Relaxed structures: Rh3Zn2In

In Rh3Zn2In, every Zn atom was replaced by Mg, Ag or Cd. Each began in the structure of Rh3Zn2In, and the atoms and the lattice relaxed within its symmetry.

Rh3Zn2In (P4/mmm), relaxed in PBEsol (our DFT code):
{"group": "P4/mmm", "cell": {"a": 3.055, "c": 9.092}, "sites": [["In", "1d", 0.5, 0.5, 0.5], ["Rh", "1a", 0, 0, 0], ["Rh", "2g", 0, 0, 0.3176], ["Zn", "2h", 0.5, 0.5, 0.1566]]}

Rh3Zn2In (P4/mmm), relaxed in LDA (VASP):
{"group": "P4/mmm", "cell": {"a": 3.032, "c": 9.028}, "sites": [["In", "1d", 0.5, 0.5, 0.5], ["Rh", "1a", 0, 0, 0], ["Rh", "2g", 0, 0, 0.3174], ["Zn", "2h", 0.5, 0.5, 0.1565]]}

Rh3Zn2In (P4/mmm), relaxed in HSE06 (our DFT code):
{"group": "P4/mmm", "cell": {"a": 3.072, "c": 9.132}, "sites": [["In", "1d", 0.5, 0.5, 0.5], ["Rh", "1a", 0, 0, 0], ["Rh", "2g", 0, 0, 0.3198], ["Zn", "2h", 0.5, 0.5, 0.1578]]}

Rh3Mg2In (P4/mmm), relaxed in PBEsol (our DFT code):
{"group": "P4/mmm", "cell": {"a": 3.129, "c": 9.303}, "sites": [["In", "1d", 0.5, 0.5, 0.5], ["Mg", "2h", 0.5, 0.5, 0.1622], ["Rh", "1a", 0, 0, 0], ["Rh", "2g", 0, 0, 0.3294]]}

Rh3Ag2In (P4/mmm), spin-polarized, unstable to distortion according to a learned potential, relaxed in PBEsol (our DFT code):
{"group": "P4/mmm", "cell": {"a": 3.197, "c": 9.112}, "sites": [["Ag", "2h", 0.5, 0.5, 0.1616], ["In", "1d", 0.5, 0.5, 0.5], ["Rh", "1a", 0, 0, 0], ["Rh", "2g", 0, 0, 0.333]]}

Rh3Cd2In (P4/mmm), relaxed in PBEsol (our DFT code):
{"group": "P4/mmm", "cell": {"a": 3.174, "c": 9.525}, "sites": [["Cd", "2h", 0.5, 0.5, 0.1652], ["In", "1d", 0.5, 0.5, 0.5], ["Rh", "1a", 0, 0, 0], ["Rh", "2g", 0, 0, 0.3374]]}

Rh3Cd2In (P4/mmm), relaxed in LDA (VASP):
{"group": "P4/mmm", "cell": {"a": 3.153, "c": 9.466}, "sites": [["Cd", "2h", 0.5, 0.5, 0.1654], ["In", "1d", 0.5, 0.5, 0.5], ["Rh", "1a", 0, 0, 0], ["Rh", "2g", 0, 0, 0.3377]]}

Rh3Cd2In (P4/mmm), relaxed in MS0 (VASP):
{"group": "P4/mmm", "cell": {"a": 3.186, "c": 9.571}, "sites": [["Cd", "2h", 0.5, 0.5, 0.1656], ["In", "1d", 0.5, 0.5, 0.5], ["Rh", "1a", 0, 0, 0], ["Rh", "2g", 0, 0, 0.3386]]}

Rh3Cd2In (P4/mmm), relaxed in HSE06 (our DFT code):
{"group": "P4/mmm", "cell": {"a": 3.191, "c": 9.591}, "sites": [["Cd", "2h", 0.5, 0.5, 0.1658], ["In", "1d", 0.5, 0.5, 0.5], ["Rh", "1a", 0, 0, 0], ["Rh", "2g", 0, 0, 0.3395]]}

Rh3Mg2In (P4/mmm), held on the lattice of Rh3Zn2In, relaxed in r2SCAN (our DFT code):
{"group": "P4/mmm", "cell": {"a": 3.069, "c": 9.127}, "sites": [["In", "1d", 0.5, 0.5, 0.5], ["Mg", "2h", 0.5, 0.5, 0.1613], ["Rh", "1a", 0, 0, 0], ["Rh", "2g", 0, 0, 0.3263]]}

Rh3Mg2In (P4/mmm), held on the lattice of Rh3Zn2In, relaxed in PBEsol (our DFT code):
{"group": "P4/mmm", "cell": {"a": 3.055, "c": 9.092}, "sites": [["In", "1d", 0.5, 0.5, 0.5], ["Mg", "2h", 0.5, 0.5, 0.1613], ["Rh", "1a", 0, 0, 0], ["Rh", "2g", 0, 0, 0.3266]]}
